Relaxed structures: KCrS2

In KCrS2, the spins of the Cr atoms were started parallel, alternating in sign from one plane of Cr to the next, or absent. The atoms, the lattice and the sizes of the moments relaxed in each state.

KCrS2 (R-3m), spins ferromagnetic, relaxed in r2SCAN (VASP):
{"group": "R-3m", "cell": {"a": 3.648, "c": 21.251}, "sites": [["Cr", "3a", 0, 0, 0], ["K", "3b", 0, 0, 0.5], ["S", "6c", 0, 0, 0.274]]}

KCrS2 (R-3m), spins ferromagnetic, relaxed in PBE (VASP):
{"group": "R-3m", "cell": {"a": 3.668, "c": 21.248}, "sites": [["Cr", "3a", 0, 0, 0], ["K", "3b", 0, 0, 0.5], ["S", "6c", 0, 0, 0.2748]]}

KCrS2 (R-3m), spins alternating (0001) planes, relaxed in r2SCAN (VASP):
{"group": "R-3m", "cell": {"a": 3.648, "c": 21.248}, "sites": [["Cr", "3a", 0, 0, 0], ["K", "3b", 0, 0, 0.5], ["S", "6c", 0, 0, 0.274]]}

KCrS2 (R-3m), spins alternating (0001) planes, relaxed in PBE (VASP):
{"group": "R-3m", "cell": {"a": 3.668, "c": 21.247}, "sites": [["Cr", "3a", 0, 0, 0], ["K", "3b", 0, 0, 0.5], ["S", "6c", 0, 0, 0.2748]]}

KCrS2 (started in R-3m), spins alternating (10-10) planes, relaxed in r2SCAN (VASP):
{"group": "C2/m", "cell": {"a": 6.271, "b": 3.644, "c": 7.432, "beta": 106.59}, "sites": [["Cr", "2a", 0, 0, 0], ["K", "2d", 0, 0.5, 0.5], ["S", "4i", 0.2261, 0.5, 0.1791]]}

KCrS2 (started in R-3m), spins alternating (10-10) planes, relaxed in PBE (VASP):
{"group": "C2/m", "cell": {"a": 6.282, "b": 3.66, "c": 7.445, "beta": 106.67}, "sites": [["Cr", "2a", 0, 0, 0], ["K", "2d", 0, 0.5, 0.5], ["S", "4i", 0.2254, 0.5, 0.1771]]}

KCrS2 (started in R-3m), spins alternating (10-11) planes, relaxed in r2SCAN (VASP):
{"group": "C2/m", "cell": {"a": 6.271, "b": 3.644, "c": 7.431, "beta": 106.59}, "sites": [["Cr", "2a", 0, 0, 0], ["K", "2d", 0, 0.5, 0.5], ["S", "4i", 0.2261, 0.5, 0.1791]]}

KCrS2 (started in R-3m), spins alternating (10-11) planes, relaxed in PBE (VASP):
{"group": "C2/m", "cell": {"a": 6.283, "b": 3.66, "c": 7.445, "beta": 106.67}, "sites": [["Cr", "2a", 0, 0, 0], ["K", "2d", 0, 0.5, 0.5], ["S", "4i", 0.2254, 0.5, 0.1772]]}

KCrS2 (R-3m), no spin, relaxed in r2SCAN (VASP):
{"group": "R-3m", "cell": {"a": 3.498, "c": 21.361}, "sites": [["Cr", "3a", 0, 0, 0], ["K", "3b", 0, 0, 0.5], ["S", "6c", 0, 0, 0.2742]]}

KCrS2 (R-3m), no spin, relaxed in PBE (VASP):
{"group": "R-3m", "cell": {"a": 3.519, "c": 21.409}, "sites": [["Cr", "3a", 0, 0, 0], ["K", "3b", 0, 0, 0.5], ["S", "6c", 0, 0, 0.2746]]}
